Crystal record: TaVC2 (P3m1)

TaVC2 was derived from TaSiC2 (P3m1; itself made from SiC by substitution) by replacing Si by V.

The geometry is from PBE (VASP, 520 eV cutoff) under symmetry constraints. Values from the machine-learned potential PET-OMat-S and r2SCAN (our DFT code) follow a separate relaxation.

Computing times, on virtual CPUs of a shared Intel Xeon (Granite Rapids) server
Method | k-points | One run
PBE (VASP) | 12×12×2 | not given
r2SCAN (our DFT code) | 12×12×2 | 2 min on 4 CPUs
PET-OMat-S | n/a | under 1 s on 1 CPU
One run is the wall time to compute the 12-atom cell from scratch, at fixed geometry with those k-points, plus any analysis of its bands, orbitals and charges, which differs between methods.

The formation energy's elemental references include diamond-cubic C. The spins were started parallel, and another order may lie lower.

data_TaVC2
_symmetry_space_group_name_H-M 'P3m1'
_symmetry_Int_Tables_number 156
_cell_length_a 3.401
_cell_length_b 3.401
_cell_length_c 15.08
_cell_angle_alpha 90
_cell_angle_beta 90
_cell_angle_gamma 120
loop_
_atom_site_label
_atom_site_fract_x
_atom_site_fract_y
_atom_site_fract_z
C1 0 0 0.8781
C2 0 0 0.3634
C3 0.3333 0.6667 0.7318
C4 0.6667 0.3333 0.1767
C5 0.6667 0.3333 0.5495
C6 0.3333 0.6667 0.0163
V1 0.3333 0.6667 0.8714
V2 0.3333 0.6667 0.1488
V3 0 0 0.005
Ta1 0.6667 0.3333 0.3149
Ta2 0.6667 0.3333 0.6903
Ta3 0 0 0.5001

At 0 K, PET-OMat-S finds no imaginary vibration in a supercell of 48 atoms.

Property | Method and value
Formation energy (eV/atom) | PBE gives −0.041, PET-OMat-S gives −0.041
Spin moment per atom (μB) | PBE gives 0.06, r2SCAN gives 0.11
Volume per atom (Å³) | PBE gives 12.59, PET-OMat-S gives 12.59
Bulk modulus (GPa) | PET-OMat-S gives 197

It has no band gap in PBE, and the states at the Fermi level are mainly V d and Ta d.